Tetragonal MgZnCdSnSe4 from first principles

This crystal was modelled from Mg2CdHgSe4 (I-42m) by replacing 50% of the Mg by Zn in an ordered pattern, then replacing Hg by Sn.

We optimised the atoms and lattice with plane-wave HSE06 in our DFT code, keeping the symmetry. We then ran G0W0@r2SCAN (VASP) on the result. For comparison we relaxed it with r2SCAN (our DFT code).

Computing times, on virtual CPUs of a shared AMD EPYC server
Method | k-points | One run
HSE06 (our DFT code) | 4×4×4 | 2 min on 2 CPUs
r2SCAN (our DFT code) | 6×6×6 | 2 min on 1 CPU
GLLB-SC (GPAW) | 6×6×6 | not given
TASK (VASP) | 6×6×6 | not given
Hartree-Fock (our DFT code) | 3×3×3 | 2.7 min on 1 CPU
G0W0@r2SCAN (VASP) | 3×3×3 | not given
evGW0@r2SCAN (VASP) | 3×3×3 | not given
One run is the wall time to compute the 8-atom cell from scratch, at fixed geometry with those k-points, plus any analysis of its bands, orbitals and charges, which differs between methods. Semilocal runs correct the energies, forces and stresses of HSE06 (our DFT code) and Hartree-Fock (our DFT code) for a coarse k-mesh, and a single run's time leaves them out.

The G0W0@r2SCAN k-mesh misses a band edge, which was reached by a step of 0.29 eV along the r2SCAN bands.

The crystal is tetragonal (I-4). Its primitive cell in extended XYZ format, in Å:
8
Lattice="-3.054 3.054 6.1948 3.054 -3.054 6.1948 3.054 3.054 -6.1948" pbc="T T T"
Zn 3.054 0 3.097
Mg 0 3.054 3.097
Se 1.47 -1.381 4.455
Se 1.673 1.584 1.74
Se 1.584 4.435 -1.74
Se 1.381 1.47 7.935
Cd 0 0 6.195
Sn 0 0 0

Property | HSE06 | G0W0@r2SCAN | r2SCAN
Band gap (eV) | 1.68 | 1.91 | 1.32
Formation energy (eV/atom) | −0.742 | n/a | −0.747
Volume per atom (Å³) | 28.89 | n/a | 28.65
Harmonic-mean electron mass (m_e) | n/a | n/a | 0.519
Harmonic-mean hole mass (m_e) | n/a | n/a | 1.06
Highest TO phonon at Γ (cm⁻¹) | 254 | n/a | 258

In HSE06 the gap is indirect. The self-consistent evGW0@r2SCAN in the program VASP gives a band gap of 1.97 eV. Hartree-Fock typically makes a semiconductor's gap 5.9 eV too wide. Hartree-Fock in our DFT code disagrees on the band gap, giving 6.51 eV.

At 0 K, HSE06 finds no imaginary vibration at the zone centre, though PBEsol in our DFT code finds it unstable against strain.